Trigonal Y2Fe5Co12 from first principles

The starting structure is that of Y2Mn5Co12 (R-3m), with Mn replaced by Fe.

Method
VASP relaxed the atoms and the lattice in PBE, with PBE PAW potentials (Fe_pv, Co, Y_sv), a 520 eV cutoff, Gaussian smearing of 0.1 eV and 4×4×4 k-points along the computed cell's own vectors. The spins are collinear and spin–orbit coupling is left out, so no moment has an orbital part. An atom's moment is the part within a sphere round it, so the atoms' moments needn't add up to the cell's. In a test, such moments on V to Ni lay typically 0.2 to 0.4 μB from measured ordered moments.

Computing times, on virtual CPUs of a shared Intel Xeon server
Method | k-points | Work | Runs | Total CPU time
PBE (VASP) | 4×4×4 | 1 cell of 19 atoms, relaxed | 2 | 45 min
A total includes any relaxation, mostly from another method's geometry, and further runs for band edges, spin states, other properties or references, whose cells and meshes can differ.

The PBE formation energy is against the pure elements, each relaxed by the same method, and has no fitted corrections. In a test on known compounds, such values lay typically 0.05 eV per atom from measured enthalpies, and over 0.18 in one case of ten. It doesn't show whether the crystal is stable against other compounds.

Results
Net spin moment of the 19-atom cell: PBE gives 29.35 μB
Formation energy: PBE gives −0.102 eV/atom
Volume: PBE gives 12.88 Å³ per atom

In PBE the state given has antiparallel spins that don't cancel, and no gap or one of under 0.1 eV. Its spins started with sizes of 3 μB on Fe and 2.5 μB on Co. The crystal was relaxed from a start with parallel spins. No other order was tried, so the true one is left open. The relaxation kept the symmetry of the atoms and their starting spins. Any distortions of under 0.02 Å were then averaged out.

Structure
The crystal is trigonal, R-3m (No. 166, hexagonal axes), with a = 8.337 Å, c = 12.202 Å. These and the sites are of the conventional cell, and the computed one has 19 atoms.

Element | Site | Position | Spin moment in PBE (μB)
Fe | 9d | 0, 1/2, 1/2 | 2.38
Fe | 6c | 0, 0, 0.0957 | 2.56
Co | 18f | 0, 0.2894, 0 | 1.54
Co | 18h | 0.0022, 0.5011, 0.1554 | 1.54
Y | 6c | 0, 0, 0.3425 | −0.35